Crystal record: K2NaLiCu4Se4 (C2/m)

K2NaLiCu4Se4 was derived from KNaCu2Te2 (P-3m1) by replacing Te by Se, then replacing 50% of the Na by Li in an ordered pattern.

The geometry is from HSE06 (our DFT code, 420 eV cutoff) under symmetry constraints. Values from r2SCAN (our DFT code) and the machine-learned potential MACE-MPA-0 follow a separate relaxation.

Computing times, on virtual CPUs of a shared AMD EPYC server
Method | k-points | One run
HSE06 (our DFT code) | 4×4×4 | 77 s on 4 CPUs
r2SCAN (our DFT code) | 7×7×7 | 98 s on 2 CPUs
rMS-RPBEl (VASP) | 7×7×7 | not given
r2SCAN+D3(BJ) (our DFT code) | 7×7×7 | 1.7 min on 2 CPUs
HISS (our DFT code) | 4×4×4 | 85 s on 4 CPUs
MACE-MPA-0 | n/a | under 1 s on 1 CPU
One run is the wall time to compute the 12-atom cell from scratch, at fixed geometry with those k-points, plus any analysis of its bands, orbitals and charges, which differs between methods. Semilocal runs correct the energies, forces and stresses of HSE06 (our DFT code) and HISS (our DFT code) for a coarse k-mesh, and a single run's time leaves them out.

The HSE06 k-mesh is coarse, which can put its gap about 0.05 eV off.

The crystal is monoclinic (C2/m). Its primitive cell in POSCAR format:
K2NaLiCu4Se4
1.0
4.1596 -0.002 0.0009
-0.0035 -7.218 -0.0033
-2.0761 3.6033 -8.5717
Li Na K Cu Se
1 1 2 4 4
Direct
0.75 0.75 0.5
0.25 0.25 0.5
0.9998 0.0007 0.9996
0.5002 0.4993 0.0004
0.3515 0.0167 0.703
0.8535 0.5225 0.707
0.6465 0.9775 0.293
0.1485 0.4833 0.297
0.1418 0.8066 0.2836
0.6391 0.3066 0.2781
0.8609 0.1934 0.7219
0.3582 0.6934 0.7164

Property | HSE06 | r2SCAN | MACE-MPA-0
Band gap (eV) | 1.31 | 0.63 | n/a
Formation energy (eV/atom) | −0.803 | −0.761 | −0.638
Volume per atom (Å³) | 21.45 | 21.10 | 21.93
Bulk modulus (GPa) | n/a | n/a | 32
Harmonic-mean electron mass (m_e) | n/a | 0.115 | n/a

In HSE06 the gap is direct in this ordered cell. Local-orbital PBEsol+D3 in the program GPAW disagrees on the band gap, giving 0.05 eV. rVV10 in the program VASP disagrees on the band gap, giving 0.07 eV.

At 0 K, HSE06 finds no imaginary vibration at the zone centre.